Relaxed structures: SiC

A uniaxial stress strained SiC along [1-100]. Positive strain is tensile. The atoms and the rest of the lattice relaxed, so that the only stress is the imposed one.

SiC (R3m), -1.2% uniaxial strain along [1-100], relaxed in PBE (VASP):
{"group": "Cm", "cell": {"a": 5.297, "b": 3.103, "c": 20.335, "beta": 94.91}, "sites": [["C", "2a", 0.0537, 0.5, 0.6566], ["C", "2a", 0.0948, 0, 0.2815], ["C", "2a", 0.2181, 0.5, 0.1566], ["C", "2a", 0.2591, 0, 0.7815], ["C", "2a", 0.3414, 0, 0.0317], ["C", "2a", 0.3483, 0.5, 0.5312], ["C", "2a", 0.4644, 0.5, 0.9063], ["C", "2a", 0.4716, 0, 0.4064], ["Si", "2a", 0.0033, 0.5, 0.5], ["Si", "2a", 0.0835, 0.5, 0.7502], ["Si", "2a", 0.1266, 0, 0.3751], ["Si", "2a", 0.2499, 0.5, 0.2502], ["Si", "2a", 0.2888, 0, 0.8751], ["Si", "2a", 0.3732, 0, 0.1253], ["Si", "2a", 0.378, 0.5, 0.6251], ["Si", "2a", 0.4964, 0.5, 0.0002]]}

SiC (R3m), +1.2% uniaxial strain along [1-100], relaxed in PBE (VASP):
{"group": "Cm", "cell": {"a": 5.425, "b": 3.088, "c": 20.306, "beta": 95.17}, "sites": [["C", "2a", 0.0274, 0, 0.0938], ["C", "2a", 0.0337, 0.5, 0.5937], ["C", "2a", 0.1539, 0.5, 0.9684], ["C", "2a", 0.1604, 0, 0.4689], ["C", "2a", 0.2383, 0.5, 0.2186], ["C", "2a", 0.2805, 0, 0.8436], ["C", "2a", 0.4071, 0.5, 0.7186], ["C", "2a", 0.4492, 0, 0.3435], ["Si", "2a", 0.0029, 0.5, 0.4998], ["Si", "2a", 0.1232, 0.5, 0.8746], ["Si", "2a", 0.1275, 0, 0.3748], ["Si", "2a", 0.2057, 0.5, 0.1248], ["Si", "2a", 0.2498, 0, 0.7497], ["Si", "2a", 0.3763, 0.5, 0.6248], ["Si", "2a", 0.4166, 0, 0.2497], ["Si", "2a", 0.4966, 0.5, 0.9997]]}

SiC (R3m), +2.4% uniaxial strain along [1-100], relaxed in PBE (VASP):
{"group": "Cm", "cell": {"a": 5.49, "b": 3.081, "c": 20.29, "beta": 95.29}, "sites": [["C", "2a", 0.0239, 0, 0.0939], ["C", "2a", 0.0358, 0.5, 0.5938], ["C", "2a", 0.152, 0.5, 0.9685], ["C", "2a", 0.164, 0, 0.469], ["C", "2a", 0.2371, 0.5, 0.2187], ["C", "2a", 0.28, 0, 0.8436], ["C", "2a", 0.4079, 0.5, 0.7187], ["C", "2a", 0.4504, 0, 0.3436], ["Si", "2a", 0.0056, 0.5, 0.4998], ["Si", "2a", 0.1217, 0.5, 0.8745], ["Si", "2a", 0.1298, 0, 0.3747], ["Si", "2a", 0.2033, 0.5, 0.1247], ["Si", "2a", 0.2497, 0, 0.7496], ["Si", "2a", 0.3776, 0.5, 0.6247], ["Si", "2a", 0.4165, 0, 0.2496], ["Si", "2a", 0.4938, 0.5, 0.9996]]}

SiC (R3m), +2.4% uniaxial strain along [1-100], other dimensions held, relaxed in PBE (VASP):
{"group": "Cm", "cell": {"a": 5.49, "b": 3.095, "c": 20.325, "beta": 95.17}, "sites": [["C", "2a", 0.0252, 0, 0.0939], ["C", "2a", 0.0351, 0.5, 0.5938], ["C", "2a", 0.1526, 0.5, 0.9685], ["C", "2a", 0.1627, 0, 0.469], ["C", "2a", 0.2376, 0.5, 0.2187], ["C", "2a", 0.2802, 0, 0.8436], ["C", "2a", 0.4077, 0.5, 0.7187], ["C", "2a", 0.45, 0, 0.3436], ["Si", "2a", 0.0046, 0.5, 0.4998], ["Si", "2a", 0.1222, 0.5, 0.8745], ["Si", "2a", 0.1289, 0, 0.3747], ["Si", "2a", 0.2041, 0.5, 0.1247], ["Si", "2a", 0.2497, 0, 0.7496], ["Si", "2a", 0.3772, 0.5, 0.6247], ["Si", "2a", 0.4164, 0, 0.2496], ["Si", "2a", 0.4948, 0.5, 0.9996]]}
